Relaxed structures: ZrRu35

A second Zr atom was put on Ru sites at different distances from the first, in Zr-doped Ru. All runs used one cell of 36 atoms, in which the atoms and the lattice relaxed.

ZrRu35 (P-6m2), relaxed in r2SCAN:
{"group": "P-6m2", "cell": {"a": 8.146, "c": 8.573}, "sites": [["Ru", "1b", 0, 0, 0.5], ["Ru", "1c", "1/3", "2/3", 0], ["Ru", "1d", "1/3", "2/3", 0.5], ["Ru", "1e", "2/3", "1/3", 0], ["Ru", "1f", "2/3", "1/3", 0.5], ["Ru", "6l", 0.3396, 0.0004, 0], ["Ru", "6m", 0.337, 0.0025, 0.5], ["Ru", "6n", 0.111, 0.5555, 0.2506], ["Ru", "6n", 0.1132, 0.2265, 0.2568], ["Ru", "6n", 0.443, 0.2215, 0.2499], ["Zr", "1a", 0, 0, 0]]}

ZrRu35 (P-6m2), relaxed in PBEsol:
{"group": "P-6m2", "cell": {"a": 8.105, "c": 8.542}, "sites": [["Ru", "1b", 0, 0, 0.5], ["Ru", "1c", "1/3", "2/3", 0], ["Ru", "1d", "1/3", "2/3", 0.5], ["Ru", "1e", "2/3", "1/3", 0], ["Ru", "1f", "2/3", "1/3", 0.5], ["Ru", "6l", 0.3393, 0.0003, 0], ["Ru", "6m", 0.3366, 0.0022, 0.5], ["Ru", "6n", 0.111, 0.5555, 0.2507], ["Ru", "6n", 0.1131, 0.2262, 0.2564], ["Ru", "6n", 0.4432, 0.2216, 0.25], ["Zr", "1a", 0, 0, 0]]}

ZrRu17 (C2/m), close pair, relaxed in r2SCAN:
{"group": "C2/m", "cell": {"a": 14.154, "b": 8.191, "c": 8.623, "beta": 90.08}, "sites": [["Ru", "4i", 0.0581, 0, 0.6174], ["Ru", "4i", 0.1112, 0.5, 0.3765], ["Ru", "4i", 0.1113, 0.5, 0.8749], ["Ru", "4i", 0.223, 0.5, 0.6253], ["Ru", "4i", 0.2234, 0.5, 0.1254], ["Ru", "8j", 0.0542, 0.3344, 0.6265], ["Ru", "8j", 0.055, 0.3396, 0.1253], ["Ru", "8j", 0.1123, 0.1735, 0.3802], ["Ru", "8j", 0.1136, 0.1724, 0.8688], ["Ru", "8j", 0.2238, 0.1658, 0.624], ["Ru", "8j", 0.2255, 0.1698, 0.1251], ["Zr", "4i", 0.0595, 0, 0.1356]]}

ZrRu17 (C2/m), close pair, relaxed in PBEsol:
{"group": "C2/m", "cell": {"a": 14.082, "b": 8.147, "c": 8.589, "beta": 90.09}, "sites": [["Ru", "4i", 0.058, 0, 0.1177], ["Ru", "4i", 0.1112, 0.5, 0.8765], ["Ru", "4i", 0.1113, 0.5, 0.375], ["Ru", "4i", 0.2229, 0.5, 0.1253], ["Ru", "4i", 0.2233, 0.5, 0.6256], ["Ru", "8j", 0.0544, 0.3343, 0.1262], ["Ru", "8j", 0.055, 0.3393, 0.6254], ["Ru", "8j", 0.1121, 0.1729, 0.8798], ["Ru", "8j", 0.1137, 0.1722, 0.3691], ["Ru", "8j", 0.2236, 0.1659, 0.1239], ["Ru", "8j", 0.2252, 0.1697, 0.6251], ["Zr", "4i", 0.059, 0, 0.6348]]}

ZrRu17 (C2/m), middle pair, relaxed in r2SCAN:
{"group": "C2/m", "cell": {"a": 14.156, "b": 8.196, "c": 8.62, "beta": 90.16}, "sites": [["Ru", "4i", 0.0555, 0.5, 0.3756], ["Ru", "4i", 0.056, 0.5, 0.8749], ["Ru", "4i", 0.1106, 0, 0.6242], ["Ru", "4i", 0.2234, 0, 0.3817], ["Ru", "4i", 0.2239, 0, 0.8672], ["Ru", "8j", 0.0561, 0.1698, 0.3806], ["Ru", "8j", 0.0585, 0.1749, 0.8651], ["Ru", "8j", 0.111, 0.3395, 0.1253], ["Ru", "8j", 0.1125, 0.3362, 0.6236], ["Ru", "8j", 0.2194, 0.3294, 0.8756], ["Ru", "8j", 0.2211, 0.3297, 0.3755], ["Zr", "4i", 0.109, 0, 0.1218]]}

ZrRu17 (C2/m), middle pair, relaxed in PBEsol:
{"group": "C2/m", "cell": {"a": 14.081, "b": 8.153, "c": 8.588, "beta": 90.15}, "sites": [["Ru", "4i", 0.0555, 0.5, 0.3755], ["Ru", "4i", 0.056, 0.5, 0.8747], ["Ru", "4i", 0.1106, 0, 0.6243], ["Ru", "4i", 0.2233, 0, 0.3812], ["Ru", "4i", 0.2237, 0, 0.8677], ["Ru", "8j", 0.0561, 0.1697, 0.3804], ["Ru", "8j", 0.0584, 0.1746, 0.8657], ["Ru", "8j", 0.111, 0.3392, 0.1254], ["Ru", "8j", 0.1124, 0.3359, 0.6236], ["Ru", "8j", 0.2196, 0.3296, 0.8755], ["Ru", "8j", 0.2212, 0.3302, 0.3755], ["Zr", "4i", 0.109, 0, 0.1219]]}

ZrRu17 (P-6m2), far pair, relaxed in r2SCAN:
{"group": "P-6m2", "cell": {"a": 8.196, "c": 4.299}, "sites": [["Ru", "1b", 0, 0, 0.5], ["Ru", "1d", "1/3", "2/3", 0.5], ["Ru", "3j", 0.2221, 0.4441, 0], ["Ru", "3j", 0.2269, 0.1134, 0], ["Ru", "3j", 0.549, 0.098, 0], ["Ru", "6m", 0.0067, 0.331, 0.5], ["Zr", "1f", "2/3", "1/3", 0.5]]}

ZrRu17 (P-6m2), far pair, relaxed in PBEsol:
{"group": "P-6m2", "cell": {"a": 8.151, "c": 4.284}, "sites": [["Ru", "1d", "1/3", "2/3", 0.5], ["Ru", "1f", "2/3", "1/3", 0.5], ["Ru", "3j", 0.1109, 0.5554, 0], ["Ru", "3j", 0.1171, 0.2342, 0], ["Ru", "3j", 0.4404, 0.2202, 0], ["Ru", "6m", 0.3417, 0.002, 0.5], ["Zr", "1b", 0, 0, 0.5]]}
